Monoclinic PtAg5 from first principles

This crystal was built from PtAu5 (C2/m) by replacing Au by Ag.

Method
Structure relaxed by r2SCAN in the program VASP. Relaxed separately: PBEsol (VASP), the machine-learned potential SevenNet-0 and optPBE-vdW (VASP).

Computing times, on virtual CPUs of a shared Intel Xeon server
Method | k-points | One run
r2SCAN (VASP) | 12×12×12 | 6.1 min on 16 CPUs
PBEsol (VASP) | 12×12×12 | 3.5 min on 6 CPUs
optPBE-vdW (VASP) | 12×12×12 | 2.7 min on 8 CPUs
SevenNet-0 | n/a | under 1 s on 1 CPU
One run is the wall time to compute the 6-atom cell from scratch, at fixed geometry with those k-points, plus any analysis of its bands, orbitals and charges, which differs between methods.

optPBE-vdW is a nonlocal van der Waals functional whose exchange was fitted to molecular dimers. The density of states is a broadened average over interpolated bands, and can be 20% or more from the value at the Fermi level itself.

Structure
The crystal is monoclinic (C2/m). Its primitive cell in fractional coordinates:
a, b, c = 2.87, 4.989, 7.623 Å; α, β, γ = 77.53°, 100.85°, 106.72°
Pt 0 0 0
Ag 0 0.5 0.5
Ag 0.6675 0.0056 0.3294
Ag 0.3325 0.9944 0.6706
Ag 0.664 0.4921 0.836
Ag 0.336 0.5079 0.164

Properties
Property | r2SCAN | PBEsol | SevenNet-0 | optPBE-vdW
Formation energy (eV/atom) | −0.017 | 0.000 | 0.008 | −0.008
Volume per atom (Å³) | 16.86 | 16.24 | 17.55 | 17.51
Bulk modulus (GPa) | n/a | n/a | 107 | n/a
Density of states at E_F (states/eV per atom) | 0.32 | 0.33 | n/a | 0.35

It has no band gap in r2SCAN.

Stability
At 0 K, SevenNet-0 finds no imaginary vibration in a supercell of 48 atoms.